Relaxed structures: MgRh6As4

In MgRh6As4, one Rh atom in 18 (4-fold site) was replaced by Fe, Ni or Pt. All runs used one cell of 33 atoms, in which the atoms and the lattice relaxed.

MgRh6As4 (P-6m2), relaxed in PBEsol:
{"group": "P-6m2", "cell": {"a": 7.248, "c": 3.612}, "sites": [["As", "1c", "1/3", "2/3", 0], ["As", "3k", 0.3758, 0.1879, 0.5], ["Mg", "1a", 0, 0, 0], ["Rh", "3j", 0.5344, 0.0687, 0], ["Rh", "3k", 0.1943, 0.3886, 0.5]]}

MgRh6As4 (P-6m2), relaxed in r2SCAN:
{"group": "P-6m2", "cell": {"a": 7.29, "c": 3.624}, "sites": [["As", "1c", "1/3", "2/3", 0], ["As", "3k", 0.3735, 0.1867, 0.5], ["Mg", "1a", 0, 0, 0], ["Rh", "3j", 0.5344, 0.0688, 0], ["Rh", "3k", 0.1935, 0.387, 0.5]]}

Fe substituting for Rh (4-fold site) in MgRh6As4 (P-6m2), 1 in 18, relaxed in PBEsol:
33
Lattice="-3.6014 -6.2377 3.6247 7.2088 -0.0052 3.6218 -3.6089 6.2404 3.6218" pbc="T T T"
Mg -0.023 -0.005 0.036
Rh -1.44 -3.35 3.632
Rh 1.437 -3.342 3.631
Mg -0.001 -0.001 3.623
Rh -3.624 0.437 3.642
Rh 3.612 0.425 3.614
Rh -2.191 2.918 3.603
As -1.572 -5.066 5.442
As 1.584 -5.074 5.435
Rh 3.624 -3.834 5.44
As -0.001 -2.345 5.428
Fe -5.008 -1.268 5.435
Rh -2.105 -1.194 5.418
Rh 2.104 -1.201 5.428
As -5.219 1.036 5.443
As -2.041 1.194 5.431
As 2.043 1.203 5.424
As 5.153 1.164 5.436
Rh 0 2.458 5.406
As -3.63 3.868 5.444
As 3.701 3.995 5.424
Rh -1.518 5.017 5.439
Rh 1.522 5.017 5.427
Rh -3.621 -3.82 5.452
Rh 5.079 -1.236 5.461
Rh -1.421 -3.318 7.238
As -3.636 -2.049 7.213
Mg -0.008 0.021 7.209
Rh -3.613 0.42 7.24
Rh 2.178 2.898 7.245
As 0.011 4.15 7.245
Rh 1.436 -3.325 7.252
As 3.563 -2.072 7.279

Fe substituting for Rh (4-fold site) in MgRh6As4 (P-6m2), 1 in 18, relaxed in r2SCAN:
33
Lattice="-3.6208 -6.2715 3.6378 7.2504 -0.0069 3.6345 -3.6312 6.2756 3.6345" pbc="T T T"
Mg -0.031 0.001 0.045
Rh -1.446 -3.365 3.65
Mg -0.002 0 3.636
Rh 3.638 0.432 3.626
Rh -2.206 2.939 3.61
Rh -3.65 0.439 3.661
As 0 -2.341 5.448
Rh -2.109 -1.194 5.434
Rh 2.11 -1.199 5.44
As 2.041 1.206 5.442
Rh -0.002 2.466 5.426
As 3.732 4.038 5.442
As -1.594 -5.103 5.461
As 1.608 -5.111 5.455
Rh 3.649 -3.874 5.455
Rh -3.643 -3.85 5.475
Fe -5.027 -1.28 5.455
Rh 5.113 -1.24 5.48
As -5.263 1.023 5.464
As -2.043 1.196 5.451
As 5.192 1.163 5.455
As -3.657 3.903 5.464
Rh -1.539 5.047 5.466
Rh 1.548 5.051 5.451
As -3.655 -2.06 7.242
Mg -0.017 0.024 7.227
Rh -1.431 -3.339 7.259
Rh 1.448 -3.331 7.282
As 3.586 -2.085 7.301
Rh -3.644 0.414 7.261
Rh -2.187 2.907 7.28
Rh 2.19 2.913 7.27
As 0.012 4.171 7.27

Ni substituting for Rh (4-fold site) in MgRh6As4 (P-6m2), 1 in 18, relaxed in PBEsol:
33
Lattice="-3.6038 -6.2419 3.6134 7.2347 -0.0167 3.6116 -3.6319 6.2571 3.6116" pbc="T T T"
Mg -0.025 0.012 0.032
Rh -1.428 -3.359 3.61
As -3.626 -2.075 3.631
Mg 0.003 -0.002 3.612
Rh -3.643 0.421 3.635
Rh 3.629 0.429 3.612
Rh -2.186 2.943 3.589
As -1.56 -5.075 5.423
As 1.583 -5.076 5.419
Rh -3.598 -3.811 5.431
Rh 3.625 -3.839 5.424
As 0.011 -2.354 5.415
Ni -5.106 -1.214 5.419
Rh -2.103 -1.222 5.406
Rh 2.115 -1.214 5.403
Rh 5.115 -1.233 5.435
As -5.239 1.11 5.417
As -2.047 1.175 5.404
As 2.043 1.184 5.416
As 5.193 1.167 5.432
Rh -0.007 2.443 5.401
As -3.637 3.895 5.42
As 3.653 3.965 5.419
Rh -1.524 5.032 5.433
Rh 1.505 5.036 5.412
Rh -1.409 -3.327 7.228
Rh 1.46 -3.314 7.247
As -3.621 -2.065 7.207
Mg -0.023 0.015 7.192
Rh -3.636 0.407 7.203
Rh -2.19 2.899 7.224
Rh 2.182 2.9 7.224
As 0.004 4.157 7.224

Ni substituting for Rh (4-fold site) in MgRh6As4 (P-6m2), 1 in 18, relaxed in r2SCAN:
33
Lattice="-3.6241 -6.2771 3.6255 7.2776 -0.0185 3.6228 -3.6548 6.2934 3.6228" pbc="T T T"
Mg -0.026 0.011 0.031
Rh -1.432 -3.379 3.623
As -3.648 -2.084 3.646
Mg 0.005 -0.004 3.624
Rh 3.652 0.432 3.621
Rh -2.2 2.96 3.595
Rh -3.665 0.424 3.652
As -1.579 -5.114 5.438
As 1.608 -5.114 5.436
Rh 3.647 -3.869 5.445
Rh -3.614 -3.844 5.449
As 0.014 -2.354 5.435
Ni -5.16 -1.207 5.436
Rh -2.103 -1.227 5.424
Rh 2.12 -1.214 5.42
As -5.284 1.11 5.435
As -2.045 1.171 5.422
As 2.042 1.185 5.434
As 5.24 1.165 5.448
Rh -0.008 2.449 5.415
As -3.661 3.931 5.436
As 3.673 4.001 5.435
Rh 1.518 5.068 5.425
Rh 5.152 -1.238 5.455
Rh -1.545 5.063 5.451
As -3.644 -2.077 7.227
Mg -0.023 0.016 7.216
Rh -3.661 0.404 7.222
Rh -2.204 2.913 7.249
Rh 2.194 2.916 7.246
As 0.003 4.181 7.246
Rh -1.415 -3.349 7.25
Rh 1.472 -3.329 7.273

Pt substituting for Rh (4-fold site) in MgRh6As4 (P-6m2), 1 in 18, relaxed in PBEsol:
33
Lattice="-3.635 -6.2961 3.6045 7.2775 -0.0047 3.6038 -3.6428 6.3002 3.6038" pbc="T T T"
Rh -1.422 -3.359 3.617
As -3.616 -2.098 3.618
As 3.639 -2.102 3.604
Mg 0.014 -0.008 3.604
Mg 7.259 0.005 3.603
Rh -3.64 0.418 3.625
Rh 3.654 0.433 3.606
Rh -2.182 2.943 3.583
Rh 2.198 2.911 3.591
As -1.568 -5.133 5.396
As 1.591 -5.116 5.406
Rh -3.61 -3.866 5.4
Rh 3.633 -3.826 5.415
As 0.026 -2.372 5.416
Rh -2.092 -1.237 5.413
Rh 2.138 -1.236 5.4
Rh 5.172 -1.226 5.408
Pt -5.356 -1.105 5.406
As -2.036 1.17 5.393
As 2.047 1.16 5.409
As 5.246 1.173 5.419
As -5.213 1.28 5.413
Rh 0.005 2.434 5.404
As -3.624 3.947 5.403
As 3.562 3.869 5.399
Rh -1.504 5.066 5.412
Rh 1.487 5.067 5.397
Rh 1.467 -3.362 7.23
As -3.626 -2.116 7.195
Mg -0.018 0.011 7.209
Rh -3.633 0.414 7.187
Rh -2.191 2.919 7.206
Rh 2.187 2.934 7.208

Pt substituting for Rh (4-fold site) in MgRh6As4 (P-6m2), 1 in 18, relaxed in r2SCAN:
33
Lattice="-3.6569 -6.3339 3.6115 7.33 -0.0098 3.6108 -3.6735 6.3431 3.6108" pbc="T T T"
Rh -1.422 -3.381 3.625
As -3.642 -2.105 3.64
As 3.668 -2.118 3.611
Mg 0.018 -0.011 3.611
Mg 7.308 0.002 3.616
Rh -3.664 0.417 3.645
Rh 3.688 0.435 3.609
Rh 2.217 2.921 3.597
Rh -2.193 2.964 3.577
As -1.579 -5.179 5.403
As 1.622 -5.159 5.417
Rh -3.619 -3.913 5.408
Rh 3.659 -3.841 5.432
As 0.039 -2.377 5.431
Rh -2.078 -1.243 5.426
Rh 2.152 -1.24 5.405
Rh 5.222 -1.234 5.421
Pt -5.489 -1.054 5.417
As -2.034 1.166 5.402
As 2.05 1.155 5.42
As 5.303 1.169 5.431
As -5.264 1.306 5.426
Rh 0.006 2.438 5.412
As 3.566 3.895 5.407
As -3.649 3.99 5.413
Rh -1.524 5.099 5.428
Rh 1.482 5.094 5.401
As -3.656 -2.127 7.193
Mg -0.021 0.013 7.217
Rh -3.656 0.409 7.191
Rh -2.207 2.931 7.224
Rh 2.202 2.951 7.222
Rh 1.491 -3.382 7.254
